Relaxed structures: SnSiGe2

Films of SnSiGe2 with (10-10) faces were cut to different thicknesses. Hydrogen caps every broken bond. Indices refer to the conventional cell of the ordered crystal (P-3m1). The in-plane lattice was held at the bulk's, and all atoms relaxed.

SnSiGe2 (P-3m1), relaxed in r2SCAN:
{"group": "P-3m1", "cell": {"a": 4.135, "c": 13.542}, "sites": [["Ge", "2c", 0, 0, 0.0908], ["Ge", "2d", "1/3", "2/3", 0.1484], ["Si", "2c", 0, 0, 0.4137], ["Sn", "2d", "1/3", "2/3", 0.3452]]}

SnSiGe2 (P-3m1), relaxed in PBEsol:
{"group": "P-3m1", "cell": {"a": 4.126, "c": 13.514}, "sites": [["Ge", "2c", 0, 0, 0.091], ["Ge", "2d", "1/3", "2/3", 0.1483], ["Si", "2c", 0, 0, 0.4138], ["Sn", "2d", "1/3", "2/3", 0.345]]}

The (10-10) surface of SnSiGe2 (P-3m1), 3.6 Å film, hydrogen-capped, relaxed in r2SCAN:
16
Lattice="4.1348 0 0 0 13.5415 0 0 0 18.6432" pbc="T T F"
H 0 5.186 6.49
H 0 1.501 6.762
H 2.067 8.434 7.939
H 2.067 11.8 7.94
Sn 0 4.661 8.127
Ge 0 2.029 8.205
Ge 2.067 1.212 9.261
Si 2.067 5.606 9.299
Si 2.067 7.936 9.344
Ge 2.067 12.329 9.382
Ge 0 11.513 10.438
Sn 0 8.881 10.517
H 2.067 1.742 10.703
H 2.067 5.107 10.705
H 0 12.04 11.881
H 0 8.355 12.153

The (10-10) surface of SnSiGe2 (P-3m1), 3.6 Å film, hydrogen-capped, relaxed in PBEsol:
16
Lattice="4.1261 0 0 0 13.5138 0 0 0 18.6432" pbc="T T F"
H 0 5.18 6.484
H 0 1.499 6.748
H 2.063 8.428 7.931
H 2.063 11.766 7.929
Sn 0 4.653 8.126
Ge 0 2.027 8.204
Ge 2.063 1.212 9.261
Si 2.063 5.593 9.297
Si 2.063 7.921 9.346
Ge 2.063 12.302 9.382
Ge 0 11.487 10.439
Sn 0 8.861 10.517
H 2.063 1.748 10.714
H 2.063 5.086 10.712
H 0 12.015 11.895
H 0 8.334 12.159

The (10-10) surface of SnSiGe2 (P-3m1), 7.1 Å film, hydrogen-capped, relaxed in r2SCAN:
24
Lattice="4.1348 0 0 0 13.5415 0 0 0 22.2165" pbc="T T F"
H 0 5.089 6.429
H 0 1.41 6.858
H 2.067 8.435 7.872
H 2.067 11.812 7.986
Sn 0 4.632 8.089
Ge 0 1.997 8.282
Si 2.067 5.587 9.277
Si 2.067 7.924 9.276
Ge 2.067 1.218 9.396
Ge 2.067 12.315 9.442
Sn 0 8.832 10.503
Ge 0 11.491 10.525
Ge 2.067 2.051 11.691
Sn 2.067 4.71 11.713
Ge 0 1.227 12.774
Ge 0 12.323 12.821
Si 0 5.617 12.941
Si 0 7.954 12.939
Ge 2.067 11.544 13.934
Sn 2.067 8.91 14.127
H 0 1.73 14.231
H 0 5.106 14.345
H 2.067 12.132 15.358
H 2.067 8.453 15.788

The (10-10) surface of SnSiGe2 (P-3m1), 7.1 Å film, hydrogen-capped, relaxed in PBEsol:
24
Lattice="4.1261 0 0 0 13.5138 0 0 0 22.2165" pbc="T T F"
H 0 5.082 6.431
H 0 1.411 6.846
H 2.063 8.432 7.867
H 2.063 11.774 7.975
Sn 0 4.624 8.098
Ge 0 1.995 8.286
Si 2.063 5.577 9.281
Si 2.063 7.911 9.282
Ge 2.063 1.215 9.397
Ge 2.063 12.284 9.443
Sn 0 8.811 10.509
Ge 0 11.464 10.528
Ge 2.063 2.05 11.689
Sn 2.063 4.703 11.707
Ge 0 1.229 12.774
Ge 0 12.299 12.82
Si 0 5.602 12.935
Si 0 7.936 12.936
Ge 2.063 11.518 13.931
Sn 2.063 8.89 14.118
H 0 1.74 14.242
H 0 5.081 14.349
H 2.063 12.103 15.37
H 2.063 8.431 15.786

The (10-10) surface of SnSiGe2 (P-3m1), 10.7 Å film, hydrogen-capped, relaxed in r2SCAN:
32
Lattice="4.1348 0 0 0 13.5415 0 0 0 25.7898" pbc="T T F"
H 0 5.023 6.381
H 0 1.36 6.916
H 2.067 8.42 7.816
H 2.067 11.796 8.046
Sn 0 4.613 8.055
Ge 0 1.985 8.325
Si 2.067 5.582 9.231
Si 2.067 7.924 9.226
Ge 2.067 1.213 9.446
Ge 2.067 12.317 9.497
Sn 0 8.837 10.453
Ge 0 11.494 10.58
Ge 2.067 2.036 11.749
Sn 2.067 4.701 11.674
Ge 0 1.237 12.888
Si 0 5.605 12.915
Si 0 7.937 12.875
Ge 0 12.304 12.902
Ge 2.067 11.506 14.041
Sn 2.067 8.84 14.116
Ge 0 2.048 15.209
Sn 0 4.705 15.336
Ge 2.067 1.225 16.293
Ge 2.067 12.328 16.344
Si 2.067 5.618 16.564
Si 2.067 7.959 16.559
Ge 0 11.556 17.465
H 2.067 1.745 17.744
Sn 0 8.928 17.735
H 2.067 5.122 17.974
H 0 12.182 18.874
H 0 8.519 19.409

The (10-10) surface of SnSiGe2 (P-3m1), 10.7 Å film, hydrogen-capped, relaxed in PBEsol:
32
Lattice="4.1261 0 0 0 13.5138 0 0 0 25.7898" pbc="T T F"
H 0 5.022 6.389
H 0 1.363 6.907
H 2.063 8.413 7.815
H 2.063 11.759 8.036
Sn 0 4.607 8.068
Ge 0 1.986 8.331
Si 2.063 5.571 9.242
Si 2.063 7.91 9.236
Ge 2.063 1.212 9.449
Ge 2.063 12.288 9.499
Sn 0 8.817 10.462
Ge 0 11.468 10.584
Sn 2.063 4.693 11.676
Ge 2.063 2.034 11.751
Ge 0 1.236 12.888
Si 0 5.592 12.914
Si 0 7.921 12.876
Ge 0 12.278 12.902
Ge 2.063 11.48 14.039
Sn 2.063 8.82 14.114
Ge 0 2.046 15.206
Sn 0 4.697 15.328
Ge 2.063 1.226 16.291
Ge 2.063 12.302 16.341
Si 2.063 7.942 16.548
Si 2.063 5.604 16.553
Ge 0 11.528 17.459
Sn 0 8.906 17.722
H 2.063 1.754 17.754
H 2.063 5.101 17.975
H 0 12.151 18.883
H 0 8.491 19.401

The (10-10) surface of SnSiGe2 (P-3m1), 14.3 Å film, hydrogen-capped, relaxed in r2SCAN:
40
Lattice="4.1348 0 0 0 13.5415 0 0 0 29.3632" pbc="T T F"
H 0 4.969 6.346
H 0 1.321 6.962
H 2.067 8.416 7.778
Sn 0 4.597 8.028
H 2.067 11.793 8.086
Ge 0 1.975 8.358
Si 2.067 5.579 9.193
Si 2.067 7.924 9.189
Ge 2.067 1.211 9.487
Ge 2.067 12.317 9.537
Sn 0 8.833 10.421
Ge 0 11.488 10.616
Sn 2.067 4.704 11.64
Ge 2.067 2.042 11.788
Si 0 7.939 12.841
Ge 0 1.235 12.93
Si 0 5.605 12.875
Ge 0 12.307 12.942
Sn 2.067 8.855 14.071
Ge 2.067 11.521 14.093
Ge 0 2.021 15.271
Sn 0 4.687 15.292
Ge 2.067 1.235 16.421
Ge 2.067 12.306 16.433
Si 2.067 5.603 16.523
Si 2.067 7.936 16.488
Ge 0 11.5 17.575
Sn 0 8.837 17.723
Ge 2.067 2.054 18.747
Sn 2.067 4.709 18.942
Ge 0 1.225 19.827
Ge 0 12.331 19.876
Si 0 5.618 20.174
Si 0 7.963 20.17
Ge 2.067 11.567 21.005
H 0 1.749 21.277
Sn 2.067 8.945 21.335
H 0 5.126 21.585
H 2.067 12.22 22.401
H 2.067 8.572 23.017

The (10-10) surface of SnSiGe2 (P-3m1), 14.3 Å film, hydrogen-capped, relaxed in PBEsol:
40
Lattice="4.1261 0 0 0 13.5138 0 0 0 29.3632" pbc="T T F"
H 0 4.97 6.357
H 0 1.325 6.957
H 2.063 8.413 7.781
Sn 0 4.592 8.045
H 2.063 11.758 8.08
Ge 0 1.976 8.369
Si 2.063 5.571 9.207
Si 2.063 7.912 9.203
Ge 2.063 1.211 9.495
Ge 2.063 12.289 9.542
Sn 0 8.812 10.435
Ge 0 11.462 10.623
Sn 2.063 4.699 11.644
Ge 2.063 2.043 11.795
Si 0 7.923 12.847
Ge 0 1.236 12.931
Si 0 5.593 12.881
Ge 0 12.283 12.944
Sn 2.063 8.839 14.073
Ge 2.063 11.498 14.092
Ge 0 2.016 15.271
Sn 0 4.675 15.29
Ge 2.063 1.231 16.419
Ge 2.063 12.278 16.432
Si 2.063 5.591 16.516
Si 2.063 7.921 16.482
Ge 0 11.471 17.569
Sn 0 8.815 17.719
Ge 2.063 2.052 18.74
Sn 2.063 4.701 18.928
Ge 0 1.225 19.821
Ge 0 12.302 19.868
Si 0 5.602 20.16
Si 0 7.943 20.157
Ge 2.063 11.537 20.994
H 0 1.755 21.283
Sn 2.063 8.922 21.318
H 0 5.101 21.582
H 2.063 12.189 22.406
H 2.063 8.544 23.007
